Relaxed structures: Pb2Sn2HgS5

In Pb2Sn2HgS5, one S atom in 15 (site 5 of 5) was replaced by Cl or Br. All runs used one cell of 30 atoms, in which the atoms and the lattice relaxed.

Pb2Sn2HgS5 (Cm), relaxed in r2SCAN:
{"group": "Cm", "cell": {"a": 7.364, "b": 4.202, "c": 16.751, "beta": 91.96}, "sites": [["Hg", "2a", 0.1636, 0, 0.5907], ["Pb", "2a", 0.1003, 0.5, 0.7912], ["Pb", "2a", 0.4881, 0.5, 0.9982], ["S", "2a", 0.0169, 0, 0.2978], ["S", "2a", 0.1597, 0.5, 0.1016], ["S", "2a", 0.3065, 0, 0.8954], ["S", "2a", 0.3874, 0, 0.4908], ["S", "2a", 0.4433, 0.5, 0.6914], ["Sn", "2a", 0.2462, 0.5, 0.3982], ["Sn", "2a", 0.3773, 0, 0.2003]]}

Pb2Sn2HgS5 (Cm), relaxed in r2SCAN+rVV10:
{"group": "Cm", "cell": {"a": 7.271, "b": 4.17, "c": 16.64, "beta": 92.69}, "sites": [["Hg", "2a", 0.1652, 0, 0.5907], ["Pb", "2a", 0.097, 0.5, 0.7897], ["Pb", "2a", 0.4848, 0.5, 0.9978], ["S", "2a", 0.0235, 0, 0.2989], ["S", "2a", 0.1619, 0.5, 0.1024], ["S", "2a", 0.3028, 0, 0.8946], ["S", "2a", 0.3968, 0, 0.4924], ["S", "2a", 0.4351, 0.5, 0.6891], ["Sn", "2a", 0.2491, 0.5, 0.3992], ["Sn", "2a", 0.3731, 0, 0.2009]]}

Cl substituting for S (site 5 of 5) in Pb2Sn2HgS5 (Cm), 1 in 15, relaxed in r2SCAN:
30
Lattice="7.4148 0 0.3749 3.7074 6.2756 0.1874 -1.5804 0 16.9837" pbc="T T T"
Cl 4.858 0 1.636
S 1.066 2.067 1.897
S 4.774 4.209 2.084
Sn 2.241 0 3.517
Sn 2.547 4.207 3.65
Sn 6.254 2.068 3.837
S 0.093 0 4.981
S 3.263 2.308 5.292
S 6.971 3.968 5.48
Sn 1.174 2.078 6.873
Sn 4.785 0 7.145
Sn 4.882 4.198 7.061
S 2.429 0 8.316
S 1.961 4.272 8.516
S 5.669 2.004 8.703
Hg 0.251 0 9.96
Hg 3.918 2.088 10.316
Hg 7.625 4.187 10.503
S 2.204 2.111 11.965
S 5.776 0 12.207
S 5.911 4.164 12.152
Pb 3.277 0 13.622
Pb 3.152 4.235 13.606
Pb 6.859 2.041 13.793
S 0.908 0 15.412
S 4.583 2.095 15.544
S 8.29 4.181 15.731
Pb -1.548 0 16.9
Pb 1.964 2.168 17.021
Pb 5.671 4.107 17.209

Cl substituting for S (site 5 of 5) in Pb2Sn2HgS5 (Cm), 1 in 15, relaxed in PBEsol:
30
Lattice="7.1652 0 0.2986 3.5826 6.2338 0.1493 -1.6858 0 16.6644" pbc="T T T"
Cl 4.628 0 1.812
S 1.013 2.073 1.816
S 4.595 4.16 1.965
Sn 2.095 0 3.518
Sn 2.314 4.063 3.528
Sn 5.896 2.171 3.677
S -0.208 0 4.993
S 3.235 2.126 5.154
S 6.818 4.108 5.303
Sn 1.061 2.082 6.751
Sn 4.648 0 6.881
Sn 4.644 4.151 6.901
S 2.109 0 8.301
S 2.008 4.2 8.322
S 5.591 2.033 8.471
Hg 0.193 0 9.831
Hg 3.749 2.036 10.024
Hg 7.331 4.198 10.173
S 1.971 2.081 11.64
S 5.546 0 11.765
S 5.553 4.153 11.79
Pb 2.995 0 13.301
Pb 2.958 4.171 13.294
Pb 6.541 2.062 13.443
S 0.712 0 15.026
S 4.26 2.08 15.177
S 7.843 4.154 15.326
Pb 1.729 2.16 16.697
Pb 5.312 4.074 16.846
Pb 5.472 0 16.861

Cl substituting for S (site 5 of 5) in Pb2Sn2HgS5 (Cm), 1 in 15, relaxed in r2SCAN+rVV10:
30
Lattice="7.322 0 0.3203 3.661 6.2288 0.1602 -1.6764 0 16.8033" pbc="T T T"
Cl 4.799 0 1.601
S 4.694 4.147 2.035
S 8.355 2.082 2.195
Sn 2.24 0 3.52
Sn 2.455 4.164 3.593
Sn 6.116 2.065 3.753
S 0.08 0 4.955
S 3.218 2.265 5.23
S 6.879 3.963 5.39
Sn 1.124 2.062 6.829
Sn 4.731 0 7.015
Sn 4.785 4.167 6.989
S 2.386 0 8.261
S 1.957 4.234 8.431
S 5.618 1.995 8.591
Hg 0.221 0 9.873
Hg 3.813 2.069 10.164
Hg 7.474 4.16 10.324
S 2.025 2.095 11.755
S 5.686 4.134 11.915
S 5.592 0 11.967
Pb 3.102 0 13.417
Pb 3.001 4.197 13.41
Pb 6.662 2.032 13.57
S 0.763 0 15.178
S 4.381 2.068 15.322
S 8.042 4.16 15.482
Pb -1.646 0 16.709
Pb 1.811 2.159 16.826
Pb 5.472 4.069 16.986

Br substituting for S (site 5 of 5) in Pb2Sn2HgS5 (Cm), 1 in 15, relaxed in r2SCAN:
30
Lattice="7.3441 0 0.3876 3.672 6.3538 0.1938 -1.5404 0 17.1196" pbc="T T T"
Br 4.772 0 1.868
S 4.696 4.056 2.071
S 8.368 2.298 2.265
Sn 2.412 4.023 3.576
Sn 2.151 0 3.735
Sn 6.084 2.331 3.77
S 3.204 2.081 5.237
S -0.044 0 5.266
S 6.876 4.273 5.431
Sn 1.111 2.022 6.89
Sn 4.783 4.332 7.084
Sn 4.847 0 7.229
S 2.179 0 8.432
S 2.039 4.359 8.603
S 5.711 1.995 8.797
Hg 0.254 0 10.051
Hg 3.95 2.067 10.398
Hg 7.622 4.287 10.592
S 2.256 2.125 12.077
S 5.935 0 12.295
S 5.928 4.229 12.271
Pb 3.281 0 13.726
Pb 3.236 4.278 13.72
Pb 6.908 2.076 13.914
S 0.931 0 15.432
S 4.609 2.054 15.713
S 8.281 4.299 15.907
Pb -1.495 0 16.952
Pb 1.97 2.216 17.142
Pb 5.642 4.138 17.336

Br substituting for S (site 5 of 5) in Pb2Sn2HgS5 (Cm), 1 in 15, relaxed in PBEsol:
30
Lattice="7.1674 0 0.2978 3.5837 6.24 0.1489 -1.6936 0 16.7572" pbc="T T T"
Br 4.605 0 1.886
S 4.597 4.158 1.963
S 8.181 2.082 2.112
Sn 2.033 0 3.563
Sn 2.333 4.011 3.573
Sn 5.917 2.229 3.722
S -0.294 0 5.044
S 3.252 2.067 5.206
S 6.836 4.173 5.355
Sn 1.064 2.08 6.801
Sn 4.653 0 6.935
Sn 4.648 4.16 6.95
S 2.045 0 8.364
S 2.021 4.177 8.373
S 5.605 2.063 8.522
Hg 0.196 0 9.923
Hg 3.772 2.076 10.081
Hg 7.356 4.164 10.23
S 1.977 2.086 11.674
S 5.564 0 11.823
S 5.561 4.154 11.823
Pb 2.973 0 13.356
Pb 2.958 4.164 13.356
Pb 6.542 2.076 13.504
S 0.72 0 15.081
S 4.259 2.049 15.217
S 7.843 4.191 15.366
Pb -1.665 0 16.628
Pb 1.697 2.2 16.754
Pb 5.28 4.04 16.903

Br substituting for S (site 5 of 5) in Pb2Sn2HgS5 (Cm), 1 in 15, relaxed in r2SCAN+rVV10:
30
Lattice="7.2747 0 0.3338 3.6373 6.2724 0.1669 -1.6381 0 16.8666" pbc="T T T"
Br 4.722 0 1.824
S 4.643 4.145 2.013
S 8.281 2.128 2.18
Sn 2.115 0 3.621
Sn 2.417 4.059 3.592
Sn 6.054 2.214 3.759
S -0.15 0 5.066
S 3.233 2.115 5.234
S 6.871 4.158 5.401
Sn 1.112 2.079 6.848
Sn 4.76 0 7.029
Sn 4.749 4.194 7.015
S 2.173 0 8.368
S 2.016 4.243 8.445
S 5.654 2.029 8.612
Hg 0.266 0 9.956
Hg 3.845 2.072 10.19
Hg 7.482 4.201 10.357
S 2.071 2.104 11.805
S 5.729 0 11.958
S 5.708 4.168 11.971
Pb 3.12 0 13.469
Pb 3.056 4.209 13.47
Pb 6.694 2.064 13.637
S 0.825 0 15.181
S 4.39 2.059 15.381
S 8.027 4.214 15.547
Pb -1.584 0 16.742
Pb 1.811 2.205 16.873
Pb 5.449 4.067 17.04
